Tetragonal BiPOS2 from first principles

This crystal was derived from BiSbOS2 (P4/nmm) by replacing Sb by P.

How was it computed?
The geometry is from r2SCAN+D3(BJ) (VASP, 520 eV cutoff) under symmetry constraints. Values from rev-vdW-DF2 (VASP), the machine-learned potential MACE-MPA-0+D3(BJ) and BEEF-vdW (VASP) follow a separate relaxation.

Computing times, on virtual CPUs of a shared Intel Xeon server
Method | k-points | One run
r2SCAN+D3(BJ) (VASP) | 6×6×2 | not given
r2SCAN+D3(BJ) (GPAW) | 6×6×2 | 9.1 min on 8 CPUs
rev-vdW-DF2 (VASP) | 6×6×2 | not given
BEEF-vdW (VASP) | 6×6×2 | not given
MACE-MPA-0+D3(BJ) | n/a | under 1 s on 1 CPU
One run is the wall time to compute the 10-atom cell from scratch, at fixed geometry with those k-points, plus any analysis of its bands, orbitals and charges, which differs between methods.

A machine-learned potential finds that this structure, once disturbed, distorts and gains at least 148 meV per atom. Spin-orbit coupling is left out of the properties listed below, though the crystal holds Bi. The formation energy's elemental references include orthorhombic P and the S8 molecule. BEEF-vdW is a GGA with nonlocal correlation for dispersion forces, fitted with surface chemistry in mind. BEEF-vdW typically makes a semiconductor's gap 0.9 eV too narrow.

Where are the atoms?
The crystal is tetragonal (P4/nmm). Its primitive cell in extended XYZ format, in Å:
10
Lattice="3.7255 0 0 0 3.7255 0 0 0 12.984" pbc="T T T"
O 0 0 0
O 1.863 1.863 0
S 1.863 0 5.031
S 0 1.863 7.953
S 1.863 0 10.251
S 0 1.863 2.733
P 1.863 0 8.186
P 0 1.863 4.798
Bi 1.863 0 1.334
Bi 0 1.863 11.65

Bi has 4 O at 2.29 Å; P has 5 S at 2.06 to 2.64 Å.

What is known of its stability?
At 0 K, rev-vdW-DF2 finds it unstable, with imaginary vibration at the zone centre (down to 350i cm⁻¹).

What does the calculation predict?
Property | r2SCAN+D3(BJ) | rev-vdW-DF2 | MACE-MPA-0+D3(BJ) | BEEF-vdW
Band gap (eV) | n/a | n/a | n/a | 0.28
Formation energy (eV/atom) | −0.535 | −0.583 | −0.584 | −0.445
Volume per atom (Å³) | 18.02 | 18.23 | 18.04 | 19.09
Highest TO phonon at Γ (cm⁻¹) | n/a | 524 | 563 | 525

Local-orbital LDA in the program SIESTA disagrees on the band gap, giving 0.00 eV.